Relaxed structures: Lu3Au3Sb4

In Lu3Au3Sb4, one Sb atom in 16 was replaced by P or As. All runs used one cell of 40 atoms, in which the atoms and the lattice relaxed.

Lu3Au3Sb4 (I-43d), relaxed in HSE06 (our DFT code):
{"group": "I-43d", "cell": {"a": 9.795}, "sites": [["Au", "12b", 0, 0.25, 0.875], ["Lu", "12a", 0, 0.25, 0.375], ["Sb", "16c", 0.088, 0.088, 0.088]]}

Lu3Au3Sb4 (I-43d), relaxed in GAM (VASP):
{"group": "I-43d", "cell": {"a": 9.951}, "sites": [["Au", "12b", 0, 0.25, 0.875], ["Lu", "12a", 0, 0.25, 0.375], ["Sb", "16c", 0.0958, 0.0958, 0.0958]]}

Lu3Au3Sb4 (I-43d), relaxed in r2SCAN+D4 (our DFT code):
{"group": "I-43d", "cell": {"a": 9.756}, "sites": [["Au", "12b", 0, 0.25, 0.875], ["Lu", "12a", 0, 0.25, 0.375], ["Sb", "16c", 0.089, 0.089, 0.089]]}

P substituting for Sb in Lu3Au3Sb4 (I-43d), 1 in 16, relaxed in HSE06 (our DFT code):
{"group": "R3", "cell": {"a": 13.768, "c": 16.997}, "sites": [["Au", "9b", 0.0389, 0.1972, 0.7076], ["Au", "9b", 0.0419, 0.8332, 0.9591], ["Au", "9b", 0.0429, 0.2108, 0.2078], ["Au", "9b", 0.044, 0.8344, 0.4573], ["Lu", "9b", 0.1632, 0.4539, 0.7079], ["Lu", "9b", 0.1667, 0.7078, 0.9575], ["Lu", "9b", 0.1687, 0.7084, 0.4597], ["Lu", "9b", 0.1734, 0.4639, 0.2111], ["P", "3a", 0, 0, 0.6681], ["Sb", "3a", 0, 0, 0.1613], ["Sb", "3a", 0, 0, 0.4115], ["Sb", "3a", 0, 0, 0.913], ["Sb", "9b", 0.0488, 0.7736, 0.1122], ["Sb", "9b", 0.0488, 0.7756, 0.6121], ["Sb", "9b", 0.049, 0.2732, 0.8614], ["Sb", "9b", 0.0505, 0.2784, 0.3616]]}

P substituting for Sb in Lu3Au3Sb4 (I-43d), 1 in 16, relaxed in PBEsol (our DFT code):
{"group": "R3", "cell": {"a": 13.636, "c": 16.827}, "sites": [["Au", "9b", 0.0379, 0.196, 0.7075], ["Au", "9b", 0.0423, 0.8335, 0.9591], ["Au", "9b", 0.043, 0.2107, 0.2079], ["Au", "9b", 0.0433, 0.8341, 0.4574], ["Lu", "9b", 0.1635, 0.4537, 0.708], ["Lu", "9b", 0.1669, 0.7081, 0.9576], ["Lu", "9b", 0.1674, 0.7078, 0.4597], ["Lu", "9b", 0.1727, 0.4642, 0.2108], ["P", "3a", 0, 0, 0.6648], ["Sb", "3a", 0, 0, 0.1583], ["Sb", "3a", 0, 0, 0.4085], ["Sb", "3a", 0, 0, 0.9098], ["Sb", "9b", 0.045, 0.2715, 0.8622], ["Sb", "9b", 0.045, 0.772, 0.1132], ["Sb", "9b", 0.0452, 0.7738, 0.6133], ["Sb", "9b", 0.0469, 0.2764, 0.3627]]}

P substituting for Sb in Lu3Au3Sb4 (I-43d), 1 in 16, relaxed in r2SCAN (our DFT code):
{"group": "R3", "cell": {"a": 13.763, "c": 16.994}, "sites": [["Au", "9b", 0.0384, 0.1965, 0.7076], ["Au", "9b", 0.042, 0.8333, 0.9592], ["Au", "9b", 0.0431, 0.2108, 0.2078], ["Au", "9b", 0.0441, 0.8346, 0.4573], ["Lu", "9b", 0.1632, 0.4538, 0.708], ["Lu", "9b", 0.1667, 0.7078, 0.9575], ["Lu", "9b", 0.1684, 0.7082, 0.4597], ["Lu", "9b", 0.1734, 0.464, 0.2112], ["P", "3a", 0, 0, 0.667], ["Sb", "3a", 0, 0, 0.1608], ["Sb", "3a", 0, 0, 0.4111], ["Sb", "3a", 0, 0, 0.9123], ["Sb", "9b", 0.048, 0.7731, 0.1124], ["Sb", "9b", 0.0483, 0.7755, 0.6123], ["Sb", "9b", 0.0483, 0.273, 0.8615], ["Sb", "9b", 0.0496, 0.278, 0.3617]]}

P substituting for Sb in Lu3Au3Sb4 (I-43d), 1 in 16, relaxed in GAM (VASP):
{"group": "R3", "cell": {"a": 14.048, "c": 17.139}, "sites": [["Au", "9b", 0.0268, 0.1678, 0.7129], ["Au", "9b", 0.0272, 0.8355, 0.4547], ["Au", "9b", 0.0435, 0.8509, 0.9667], ["Au", "9b", 0.0458, 0.2096, 0.2093], ["Lu", "9b", 0.1497, 0.7082, 0.468], ["Lu", "9b", 0.157, 0.4314, 0.7102], ["Lu", "9b", 0.1622, 0.4653, 0.2128], ["Lu", "9b", 0.1639, 0.7164, 0.9515], ["P", "3a", 0, 0, 0.6442], ["Sb", "3a", 0, 0, 0.1467], ["Sb", "3a", 0, 0, 0.3883], ["Sb", "3a", 0, 0, 0.8879], ["Sb", "9b", 0.039, 0.7682, 0.6157], ["Sb", "9b", 0.0399, 0.2686, 0.8637], ["Sb", "9b", 0.0457, 0.7729, 0.1138], ["Sb", "9b", 0.048, 0.2789, 0.3651]]}

P substituting for Sb in Lu3Au3Sb4 (I-43d), 1 in 16, relaxed in r2SCAN+D4 (our DFT code):
{"group": "R3", "cell": {"a": 13.712, "c": 16.928}, "sites": [["Au", "9b", 0.0383, 0.1965, 0.7076], ["Au", "9b", 0.0421, 0.8333, 0.9592], ["Au", "9b", 0.0431, 0.2108, 0.2078], ["Au", "9b", 0.0439, 0.8345, 0.4574], ["Lu", "9b", 0.1633, 0.4539, 0.708], ["Lu", "9b", 0.1667, 0.7079, 0.9576], ["Lu", "9b", 0.1682, 0.7081, 0.4597], ["Lu", "9b", 0.1731, 0.4639, 0.2111], ["P", "3a", 0, 0, 0.6664], ["Sb", "3a", 0, 0, 0.1603], ["Sb", "3a", 0, 0, 0.4106], ["Sb", "3a", 0, 0, 0.9118], ["Sb", "9b", 0.0474, 0.7729, 0.1125], ["Sb", "9b", 0.0477, 0.2727, 0.8617], ["Sb", "9b", 0.0477, 0.7751, 0.6125], ["Sb", "9b", 0.0491, 0.2777, 0.3619]]}

As substituting for Sb in Lu3Au3Sb4 (I-43d), 1 in 16, relaxed in HSE06 (our DFT code):
{"group": "R3", "cell": {"a": 13.798, "c": 16.98}, "sites": [["As", "3a", 0, 0, 0.6653], ["Au", "9b", 0.0407, 0.2031, 0.708], ["Au", "9b", 0.0413, 0.8328, 0.9586], ["Au", "9b", 0.0426, 0.21, 0.208], ["Au", "9b", 0.0431, 0.8339, 0.4577], ["Lu", "9b", 0.1645, 0.456, 0.7081], ["Lu", "9b", 0.1667, 0.7081, 0.9579], ["Lu", "9b", 0.1685, 0.7085, 0.4586], ["Lu", "9b", 0.1709, 0.462, 0.2104], ["Sb", "3a", 0, 0, 0.1617], ["Sb", "3a", 0, 0, 0.4119], ["Sb", "3a", 0, 0, 0.9124], ["Sb", "9b", 0.0486, 0.7755, 0.6123], ["Sb", "9b", 0.0488, 0.7739, 0.1123], ["Sb", "9b", 0.0491, 0.2738, 0.8622], ["Sb", "9b", 0.0498, 0.2765, 0.3621]]}

As substituting for Sb in Lu3Au3Sb4 (I-43d), 1 in 16, relaxed in PBEsol (our DFT code):
{"group": "R3", "cell": {"a": 13.667, "c": 16.812}, "sites": [["As", "3a", 0, 0, 0.662], ["Au", "9b", 0.0402, 0.2026, 0.708], ["Au", "9b", 0.0415, 0.833, 0.9586], ["Au", "9b", 0.0426, 0.8337, 0.4578], ["Au", "9b", 0.0426, 0.2099, 0.208], ["Lu", "9b", 0.1647, 0.4559, 0.7081], ["Lu", "9b", 0.1669, 0.7082, 0.9579], ["Lu", "9b", 0.1677, 0.7082, 0.4587], ["Lu", "9b", 0.1703, 0.462, 0.2102], ["Sb", "3a", 0, 0, 0.1587], ["Sb", "3a", 0, 0, 0.409], ["Sb", "3a", 0, 0, 0.9094], ["Sb", "9b", 0.0449, 0.7736, 0.6135], ["Sb", "9b", 0.045, 0.7722, 0.1133], ["Sb", "9b", 0.0452, 0.2721, 0.863], ["Sb", "9b", 0.0461, 0.2745, 0.3632]]}

As substituting for Sb in Lu3Au3Sb4 (I-43d), 1 in 16, relaxed in r2SCAN (our DFT code):
{"group": "R3", "cell": {"a": 13.794, "c": 16.973}, "sites": [["As", "3a", 0, 0, 0.6644], ["Au", "9b", 0.0405, 0.203, 0.708], ["Au", "9b", 0.0413, 0.8327, 0.9585], ["Au", "9b", 0.0427, 0.21, 0.208], ["Au", "9b", 0.0431, 0.8339, 0.4578], ["Lu", "9b", 0.1644, 0.456, 0.7081], ["Lu", "9b", 0.1667, 0.7081, 0.9579], ["Lu", "9b", 0.1684, 0.7084, 0.4586], ["Lu", "9b", 0.1708, 0.462, 0.2105], ["Sb", "3a", 0, 0, 0.1611], ["Sb", "3a", 0, 0, 0.4115], ["Sb", "3a", 0, 0, 0.9117], ["Sb", "9b", 0.0479, 0.7752, 0.6126], ["Sb", "9b", 0.048, 0.7735, 0.1125], ["Sb", "9b", 0.0483, 0.2735, 0.8624], ["Sb", "9b", 0.049, 0.276, 0.3623]]}

As substituting for Sb in Lu3Au3Sb4 (I-43d), 1 in 16, relaxed in GAM (VASP):
{"group": "R3", "cell": {"a": 14.098, "c": 17.094}, "sites": [["As", "3a", 0, 0, 0.638], ["Au", "9b", 0.0289, 0.8394, 0.4584], ["Au", "9b", 0.0321, 0.1793, 0.7136], ["Au", "9b", 0.0398, 0.8475, 0.9648], ["Au", "9b", 0.0409, 0.2006, 0.2099], ["Lu", "9b", 0.1532, 0.7122, 0.4649], ["Lu", "9b", 0.1563, 0.4366, 0.7093], ["Lu", "9b", 0.1565, 0.4547, 0.212], ["Lu", "9b", 0.1599, 0.7142, 0.9555], ["Sb", "3a", 0, 0, 0.1419], ["Sb", "3a", 0, 0, 0.3872], ["Sb", "3a", 0, 0, 0.8878], ["Sb", "9b", 0.0412, 0.7704, 0.6158], ["Sb", "9b", 0.0433, 0.2714, 0.8646], ["Sb", "9b", 0.045, 0.7718, 0.1146], ["Sb", "9b", 0.0467, 0.2763, 0.365]]}

As substituting for Sb in Lu3Au3Sb4 (I-43d), 1 in 16, relaxed in r2SCAN+D4 (our DFT code):
{"group": "R3", "cell": {"a": 13.742, "c": 16.911}, "sites": [["As", "3a", 0, 0, 0.6639], ["Au", "9b", 0.0405, 0.2029, 0.708], ["Au", "9b", 0.0414, 0.8328, 0.9586], ["Au", "9b", 0.0427, 0.21, 0.208], ["Au", "9b", 0.043, 0.8339, 0.4578], ["Lu", "9b", 0.1645, 0.456, 0.7081], ["Lu", "9b", 0.1668, 0.7081, 0.9579], ["Lu", "9b", 0.1683, 0.7084, 0.4586], ["Lu", "9b", 0.1707, 0.462, 0.2104], ["Sb", "3a", 0, 0, 0.1606], ["Sb", "3a", 0, 0, 0.411], ["Sb", "3a", 0, 0, 0.9113], ["Sb", "9b", 0.0473, 0.7749, 0.6127], ["Sb", "9b", 0.0474, 0.7732, 0.1127], ["Sb", "9b", 0.0477, 0.2732, 0.8625], ["Sb", "9b", 0.0484, 0.2758, 0.3625]]}
